Relaxed structures: RuPt4

In RuPt4, every Pt atom was replaced by Ni, Cu or Ag. Each began in the structure of RuPt4, and the atoms and the lattice relaxed within its symmetry.

RuPt4 (R-3m), relaxed in PBEsol (our DFT code):
{"group": "R-3m", "cell": {"a": 2.748, "c": 33.708}, "sites": [["Pt", "6c", 0, 0, 0.201], ["Pt", "6c", 0, 0, 0.3972], ["Ru", "3a", 0, 0, 0]]}

RuPt4 (R-3m), relaxed in optB88-vdW (VASP):
{"group": "R-3m", "cell": {"a": 2.788, "c": 34.198}, "sites": [["Pt", "6c", 0, 0, 0.2011], ["Pt", "6c", 0, 0, 0.3969], ["Ru", "3a", 0, 0, 0]]}

RuPt4 (R-3m), relaxed in rMS-RPBEl (VASP):
{"group": "R-3m", "cell": {"a": 2.746, "c": 33.713}, "sites": [["Pt", "6c", 0, 0, 0.2009], ["Pt", "6c", 0, 0, 0.3973], ["Ru", "3a", 0, 0, 0]]}

RuPt4 (R-3m), relaxed in r2SCAN+rVV10 (our DFT code):
{"group": "R-3m", "cell": {"a": 2.752, "c": 33.773}, "sites": [["Pt", "6c", 0, 0, 0.201], ["Pt", "6c", 0, 0, 0.3971], ["Ru", "3a", 0, 0, 0]]}

RuPt4 (R-3m), relaxed in HISS (our DFT code):
{"group": "R-3m", "cell": {"a": 2.741, "c": 33.694}, "sites": [["Pt", "6c", 0, 0, 0.2013], ["Pt", "6c", 0, 0, 0.3966], ["Ru", "3a", 0, 0, 0]]}

RuPt4 (R-3m), relaxed in HSE06 (our DFT code):
{"group": "R-3m", "cell": {"a": 2.75, "c": 33.749}, "sites": [["Pt", "6c", 0, 0, 0.2013], ["Pt", "6c", 0, 0, 0.3967], ["Ru", "3a", 0, 0, 0]]}

RuNi4 (R-3m), spin-polarized, relaxed in r2SCAN (our DFT code):
{"group": "R-3m", "cell": {"a": 2.538, "c": 30.511}, "sites": [["Ni", "6c", 0, 0, 0.1989], ["Ni", "6c", 0, 0, 0.4026], ["Ru", "3a", 0, 0, 0]]}

RuNi4 (R-3m), spin-polarized, relaxed in PBEsol (our DFT code):
{"group": "R-3m", "cell": {"a": 2.528, "c": 30.231}, "sites": [["Ni", "6c", 0, 0, 0.1991], ["Ni", "6c", 0, 0, 0.4021], ["Ru", "3a", 0, 0, 0]]}

RuNi4 (R-3m), spin-polarized, relaxed in r2SCAN+rVV10 (our DFT code):
{"group": "R-3m", "cell": {"a": 2.53, "c": 30.396}, "sites": [["Ni", "6c", 0, 0, 0.1989], ["Ni", "6c", 0, 0, 0.4026], ["Ru", "3a", 0, 0, 0]]}

RuCu4 (R-3m), relaxed in r2SCAN+rVV10 (our DFT code):
{"group": "R-3m", "cell": {"a": 2.572, "c": 31.19}, "sites": [["Cu", "6c", 0, 0, 0.1991], ["Cu", "6c", 0, 0, 0.4027], ["Ru", "3a", 0, 0, 0]]}

RuCu4 (R-3m), relaxed in HISS (our DFT code):
{"group": "R-3m", "cell": {"a": 2.578, "c": 32.06}, "sites": [["Cu", "6c", 0, 0, 0.1996], ["Cu", "6c", 0, 0, 0.4017], ["Ru", "3a", 0, 0, 0]]}

RuCu4 (R-3m), relaxed in HSE06 (our DFT code):
{"group": "R-3m", "cell": {"a": 2.586, "c": 32.016}, "sites": [["Cu", "6c", 0, 0, 0.1995], ["Cu", "6c", 0, 0, 0.4017], ["Ru", "3a", 0, 0, 0]]}

RuAg4 (R-3m), spin-polarized, relaxed in PBEsol (our DFT code):
{"group": "R-3m", "cell": {"a": 2.788, "c": 35.339}, "sites": [["Ag", "6c", 0, 0, 0.2007], ["Ag", "6c", 0, 0, 0.3983], ["Ru", "3a", 0, 0, 0]]}

RuAg4 (R-3m), spin-polarized, relaxed in optB88-vdW (VASP):
{"group": "R-3m", "cell": {"a": 2.83, "c": 36.077}, "sites": [["Ag", "6c", 0, 0, 0.2009], ["Ag", "6c", 0, 0, 0.3982], ["Ru", "3a", 0, 0, 0]]}

RuAg4 (R-3m), spin-polarized, relaxed in rMS-RPBEl (VASP):
{"group": "R-3m", "cell": {"a": 2.818, "c": 35.715}, "sites": [["Ag", "6c", 0, 0, 0.2008], ["Ag", "6c", 0, 0, 0.3983], ["Ru", "3a", 0, 0, 0]]}

RuAg4 (R-3m), spin-polarized, relaxed in r2SCAN+rVV10 (our DFT code):
{"group": "R-3m", "cell": {"a": 2.806, "c": 35.636}, "sites": [["Ag", "6c", 0, 0, 0.2006], ["Ag", "6c", 0, 0, 0.3988], ["Ru", "3a", 0, 0, 0]]}

RuAg4 (R-3m), spin-polarized, relaxed in HISS (our DFT code) (doubtful):
{"group": "R-3m", "cell": {"a": 2.859, "c": 36.185}, "sites": [["Ag", "6c", 0, 0, 0.2004], ["Ag", "6c", 0, 0, 0.3988], ["Ru", "3a", 0, 0, 0]]}

RuAg4 (R-3m), spin-polarized, relaxed in HSE06 (our DFT code):
{"group": "R-3m", "cell": {"a": 2.829, "c": 36.245}, "sites": [["Ag", "6c", 0, 0, 0.2005], ["Ag", "6c", 0, 0, 0.3985], ["Ru", "3a", 0, 0, 0]]}

RuAg4 (R-3m), held on the lattice of RuPt4, spin-polarized, relaxed in r2SCAN (our DFT code):
{"group": "R-3m", "cell": {"a": 2.762, "c": 33.906}, "sites": [["Ag", "6c", 0, 0, 0.2003], ["Ag", "6c", 0, 0, 0.3994], ["Ru", "3a", 0, 0, 0]]}

RuAg4 (R-3m), held on the lattice of RuPt4, spin-polarized, relaxed in PBEsol (our DFT code):
{"group": "R-3m", "cell": {"a": 2.748, "c": 33.708}, "sites": [["Ag", "6c", 0, 0, 0.2004], ["Ag", "6c", 0, 0, 0.3991], ["Ru", "3a", 0, 0, 0]]}

RuAg4 (R-3m), held on the lattice of RuPt4, spin-polarized, relaxed in r2SCAN+rVV10 (our DFT code):
{"group": "R-3m", "cell": {"a": 2.752, "c": 33.775}, "sites": [["Ag", "6c", 0, 0, 0.2003], ["Ag", "6c", 0, 0, 0.3994], ["Ru", "3a", 0, 0, 0]]}

RuAg4 (R-3m), held on the lattice of RuPt4, spin-polarized, relaxed in HISS (our DFT code):
{"group": "R-3m", "cell": {"a": 2.74, "c": 33.708}, "sites": [["Ag", "6c", 0, 0, 0.2001], ["Ag", "6c", 0, 0, 0.3997], ["Ru", "3a", 0, 0, 0]]}

RuAg4 (R-3m), held on the lattice of RuPt4, spin-polarized, relaxed in HSE06 (our DFT code):
{"group": "R-3m", "cell": {"a": 2.75, "c": 33.759}, "sites": [["Ag", "6c", 0, 0, 0.2002], ["Ag", "6c", 0, 0, 0.3995], ["Ru", "3a", 0, 0, 0]]}
